Relaxed structures: Ti5Al

In Ti5Al, a fraction x of the Al atoms was replaced by Ga. Every composition used one cell of 12 atoms with 2 of these sites, and the atoms and the lattice relaxed.

Ti5Ga (P2/m), relaxed in r2SCAN (VASP):
{"group": "P2/m", "cell": {"a": 4.032, "b": 4.009, "c": 6.47, "beta": 108.14}, "sites": [["Ga", "1e", 0.5, 0.5, 0], ["Ti", "1a", 0, 0, 0], ["Ti", "2m", 0.3344, 0, 0.6688], ["Ti", "2n", 0.1649, 0.5, 0.3297]]}

Ti5Ga (P2/m), relaxed in PBEsol (VASP) (doubtful: it relaxed to a cell whose proportions differ from the given one's by over 8%):
{"group": "P2/m", "cell": {"a": 3.981, "b": 3.96, "c": 6.396, "beta": 108.11}, "sites": [["Ga", "1e", 0.5, 0.5, 0], ["Ti", "1a", 0, 0, 0], ["Ti", "2m", 0.3348, 0, 0.6697], ["Ti", "2n", 0.1648, 0.5, 0.3294]]}
